Cu2FeInF7 (Imma)

The starting structure is that of Ag2NiInF7 (Imma), with Ni replaced by Fe, and Ag replaced by Cu.

VASP relaxed the atoms and the lattice in PBE+U, with PBE PAW potentials (F, Fe_pv, Cu, In_d), a 520 eV cutoff, Gaussian smearing of 0.05 eV, U = 5.3 eV on Fe d and 4×4×4 k-points along the computed cell's own vectors. r2SCAN was run once at that geometry, with no U, from the same starting spins. The spins are collinear and spin–orbit coupling is left out, so no moment has an orbital part. An atom's moment is the part within a sphere round it, so the atoms' moments needn't add up to the cell's. In a test, such moments on V to Ni lay typically 0.2 to 0.4 μB from measured ordered moments. In a test, a search of spin orders like the one below ended with antiparallel spins for three in four known antiferromagnets, and with parallel ones for seven in eight ferromagnets.

Computing times, on virtual CPUs of a shared server
Method | k-points | Work | Runs | Total CPU time
PBE+U (VASP) | 4×4×4 | 1 cell of 22 atoms, relaxed | 10 | 11 h
r2SCAN (VASP) | 4×4×4 | 1 cell of 22 atoms, fixed geometry | 1 | 4.8 h
A total includes any relaxation, mostly from another method's geometry, and further runs for band edges, spin states, other properties or references, whose cells and meshes can differ.

A machine-learned potential finds that the relaxed structure, once disturbed, distorts and gains about 28 meV per atom or more. The PBE+U formation energy is against the pure elements, each relaxed by the same method but with no U on Fe. It includes the fitted corrections of Wang et al. (2021) that the Materials Project uses: −0.462 eV for each F and −2.256 eV for each Fe. In a test on known compounds, such values lay typically 0.05 eV per atom from measured enthalpies, and over 0.18 in one case of ten. It doesn't show whether the crystal is stable against other compounds.

The crystal is orthorhombic (Imma). Its 22-atom cell in fractional coordinates:
a, b, c = 7.654, 7.654, 7.654 Å; α, β, γ = 118.58°, 88.31°, 123.45°
F 0.3489 0.7703 0.5786
F 0.6917 0.7703 0.9214
F 0.1033 0.6742 0.8285
F 0.3457 0.2748 0.6715
F 0.3457 0.6742 0.0709
F 0.1033 0.2748 0.4291
F 0.8967 0.7252 0.5709
F 0.6543 0.3258 0.9291
F 0.6543 0.7252 0.3285
F 0.8967 0.3258 0.1715
F 0.0625 0.8125 0.25
F 0.6511 0.2297 0.4214
F 0.3083 0.2297 0.0786
F 0.9375 0.1875 0.75
Fe 0 0 0.5
Fe 0 0.5 0
Cu 0.5 0 0.5
Cu 0 0 0
Cu 0.5 0.5 0.5
Cu 0.5 0 0
In 0 0.5 0.5
In 0.5 0.5 0

Spin moments in μB, in the same order of atoms:
PBE+U: 0.00 0.00 −0.01 0.01 −0.01 0.01 0.01 −0.01 0.01 −0.01 0.00 0.00 0.00 0.00 3.78 −3.78 0.00 0.00 0.00 0.00 0.00 0.00
r2SCAN: 0.00 0.00 −0.02 0.02 −0.02 0.02 0.02 −0.02 0.02 −0.02 0.00 0.00 0.00 0.00 3.72 −3.72 0.00 0.00 0.00 0.00 0.00 0.00

Net spin moment of the 22-atom cell: PBE+U gives 0.00 μB, r2SCAN gives 0.00 μB
Formation energy: PBE+U gives −2.086 eV/atom
Volume: PBE+U gives 14.15 Å³ per atom

In PBE+U the state given has antiparallel spins that cancel, and a gap at the computed k-points. Its spins started with sizes of 5 μB on Fe. The crystal was first relaxed from a start with parallel spins, and one other pattern of signs was then tried at that geometry. That lay 97 meV per atom of Fe below the first state, so it was relaxed in its turn and is the one given. The first had parallel spins, with a net moment of 8.00 μB for this cell. An order that wasn't tried may lie lower. The relaxation kept the symmetry of the atoms and their starting spins. Any distortions of under 0.02 Å were then averaged out.